Relaxed structures: YNaSn2S4

In YNaSn2S4, every Sn atom was replaced by Ge or Pb. Each began in the structure of YNaSn2S4, and the atoms and the lattice relaxed within its symmetry.

YNaSn2S4 (P2/m), relaxed in HSE06 (VASP):
{"group": "P2/m", "cell": {"a": 6.95, "b": 4.039, "c": 7.082, "beta": 108.32}, "sites": [["Na", "1a", 0, 0, 0], ["S", "2m", 0.2651, 0, 0.7675], ["S", "2n", 0.2615, 0.5, 0.2422], ["Sn", "1f", 0, 0.5, 0.5], ["Sn", "1g", 0.5, 0, 0.5], ["Y", "1e", 0.5, 0.5, 0]]}

YNaSn2S4 (P2/m), relaxed in LDA (VASP):
{"group": "P2/m", "cell": {"a": 6.8, "b": 3.956, "c": 6.998, "beta": 108.47}, "sites": [["Na", "1a", 0, 0, 0], ["S", "2m", 0.2641, 0, 0.7661], ["S", "2n", 0.2595, 0.5, 0.2411], ["Sn", "1f", 0, 0.5, 0.5], ["Sn", "1g", 0.5, 0, 0.5], ["Y", "1e", 0.5, 0.5, 0]]}

YNaSn2S4 (P2/m), relaxed in SCAN+rVV10 (VASP):
{"group": "P2/m", "cell": {"a": 6.89, "b": 4.031, "c": 7.09, "beta": 108.44}, "sites": [["Na", "1a", 0, 0, 0], ["S", "2m", 0.2639, 0, 0.7683], ["S", "2n", 0.2586, 0.5, 0.2407], ["Sn", "1f", 0, 0.5, 0.5], ["Sn", "1g", 0.5, 0, 0.5], ["Y", "1e", 0.5, 0.5, 0]]}

YNaGe2S4 (P2/m), unstable to distortion according to a learned potential, relaxed in PBEsol (Quantum ESPRESSO):
{"group": "P2/m", "cell": {"a": 6.638, "b": 3.862, "c": 6.759, "beta": 108.57}, "sites": [["Ge", "1f", 0, 0.5, 0.5], ["Ge", "1g", 0.5, 0, 0.5], ["Na", "1a", 0, 0, 0], ["S", "2m", 0.2578, 0, 0.746], ["S", "2n", 0.2655, 0.5, 0.2616], ["Y", "1e", 0.5, 0.5, 0]]}

YNaGe2S4 (P2/m), unstable to distortion according to a learned potential, relaxed in r2SCAN (VASP):
{"group": "P2/m", "cell": {"a": 6.704, "b": 3.909, "c": 6.802, "beta": 108.58}, "sites": [["Ge", "1f", 0, 0.5, 0.5], ["Ge", "1g", 0.5, 0, 0.5], ["Na", "1a", 0, 0, 0], ["S", "2m", 0.2569, 0, 0.7479], ["S", "2n", 0.2635, 0.5, 0.2597], ["Y", "1e", 0.5, 0.5, 0]]}

YNaGe2S4 (P2/m), unstable to distortion according to a learned potential, relaxed in LDA (VASP):
{"group": "P2/m", "cell": {"a": 6.57, "b": 3.827, "c": 6.713, "beta": 108.63}, "sites": [["Ge", "1f", 0, 0.5, 0.5], ["Ge", "1g", 0.5, 0, 0.5], ["Na", "1a", 0, 0, 0], ["S", "2m", 0.2568, 0, 0.7459], ["S", "2n", 0.2639, 0.5, 0.2606], ["Y", "1e", 0.5, 0.5, 0]]}

YNaGe2S4 (P2/m), unstable to distortion according to a learned potential, relaxed in SCAN+rVV10 (VASP):
{"group": "P2/m", "cell": {"a": 6.69, "b": 3.892, "c": 6.773, "beta": 108.61}, "sites": [["Ge", "1f", 0, 0.5, 0.5], ["Ge", "1g", 0.5, 0, 0.5], ["Na", "1a", 0, 0, 0], ["S", "2m", 0.2565, 0, 0.7488], ["S", "2n", 0.2623, 0.5, 0.2591], ["Y", "1e", 0.5, 0.5, 0]]}

YNaPb2S4 (P2/m), relaxed in PBEsol (Quantum ESPRESSO):
{"group": "P2/m", "cell": {"a": 6.973, "b": 4.044, "c": 7.09, "beta": 108.48}, "sites": [["Na", "1a", 0, 0, 0], ["Pb", "1f", 0, 0.5, 0.5], ["Pb", "1g", 0.5, 0, 0.5], ["S", "2m", 0.266, 0, 0.7726], ["S", "2n", 0.2583, 0.5, 0.2348], ["Y", "1e", 0.5, 0.5, 0]]}

YNaPb2S4 (P2/m), relaxed in r2SCAN (VASP):
{"group": "P2/m", "cell": {"a": 7.041, "b": 4.088, "c": 7.155, "beta": 108.4}, "sites": [["Na", "1a", 0, 0, 0], ["Pb", "1f", 0, 0.5, 0.5], ["Pb", "1g", 0.5, 0, 0.5], ["S", "2m", 0.2654, 0, 0.7736], ["S", "2n", 0.2574, 0.5, 0.234], ["Y", "1e", 0.5, 0.5, 0]]}

YNaPb2S4 (P2/m), relaxed in LDA (VASP):
{"group": "P2/m", "cell": {"a": 6.897, "b": 4.005, "c": 7.04, "beta": 108.55}, "sites": [["Na", "1a", 0, 0, 0], ["Pb", "1f", 0, 0.5, 0.5], ["Pb", "1g", 0.5, 0, 0.5], ["S", "2m", 0.265, 0, 0.7729], ["S", "2n", 0.2561, 0.5, 0.2333], ["Y", "1e", 0.5, 0.5, 0]]}

YNaPb2S4 (P2/m), relaxed in SCAN+rVV10 (VASP):
{"group": "P2/m", "cell": {"a": 7.001, "b": 4.063, "c": 7.127, "beta": 108.42}, "sites": [["Na", "1a", 0, 0, 0], ["Pb", "1f", 0, 0.5, 0.5], ["Pb", "1g", 0.5, 0, 0.5], ["S", "2m", 0.2652, 0, 0.7732], ["S", "2n", 0.2556, 0.5, 0.2329], ["Y", "1e", 0.5, 0.5, 0]]}

YNaPb2S4 (P2/m), held on the lattice of YNaSn2S4, relaxed in HSE06 (VASP):
{"group": "P2/m", "cell": {"a": 6.95, "b": 4.04, "c": 7.082, "beta": 108.32}, "sites": [["Na", "1a", 0, 0, 0], ["Pb", "1f", 0, 0.5, 0.5], ["Pb", "1g", 0.5, 0, 0.5], ["S", "2m", 0.2646, 0, 0.7733], ["S", "2n", 0.2566, 0.5, 0.2342], ["Y", "1e", 0.5, 0.5, 0]]}

YNaPb2S4 (P2/m), held on the lattice of YNaSn2S4, relaxed in PBEsol (Quantum ESPRESSO):
{"group": "P2/m", "cell": {"a": 6.871, "b": 3.993, "c": 7.044, "beta": 108.4}, "sites": [["Na", "1a", 0, 0, 0], ["Pb", "1f", 0, 0.5, 0.5], ["Pb", "1g", 0.5, 0, 0.5], ["S", "2m", 0.2643, 0, 0.7726], ["S", "2n", 0.2558, 0.5, 0.2337], ["Y", "1e", 0.5, 0.5, 0]]}

YNaPb2S4 (P2/m), held on the lattice of YNaSn2S4, relaxed in r2SCAN (VASP):
{"group": "P2/m", "cell": {"a": 6.942, "b": 4.039, "c": 7.099, "beta": 108.36}, "sites": [["Na", "1a", 0, 0, 0], ["Pb", "1f", 0, 0.5, 0.5], ["Pb", "1g", 0.5, 0, 0.5], ["S", "2m", 0.2637, 0, 0.7735], ["S", "2n", 0.2549, 0.5, 0.233], ["Y", "1e", 0.5, 0.5, 0]]}

YNaPb2S4 (P2/m), held on the lattice of YNaSn2S4, relaxed in LDA (VASP):
{"group": "P2/m", "cell": {"a": 6.8, "b": 3.956, "c": 6.997, "beta": 108.46}, "sites": [["Na", "1a", 0, 0, 0], ["Pb", "1f", 0, 0.5, 0.5], ["Pb", "1g", 0.5, 0, 0.5], ["S", "2m", 0.2633, 0, 0.7729], ["S", "2n", 0.2537, 0.5, 0.2322], ["Y", "1e", 0.5, 0.5, 0]]}

YNaPb2S4 (P2/m), held on the lattice of YNaSn2S4, relaxed in SCAN+rVV10 (VASP):
{"group": "P2/m", "cell": {"a": 6.89, "b": 4.031, "c": 7.09, "beta": 108.45}, "sites": [["Na", "1a", 0, 0, 0], ["Pb", "1f", 0, 0.5, 0.5], ["Pb", "1g", 0.5, 0, 0.5], ["S", "2m", 0.2628, 0, 0.773], ["S", "2n", 0.2537, 0.5, 0.2321], ["Y", "1e", 0.5, 0.5, 0]]}
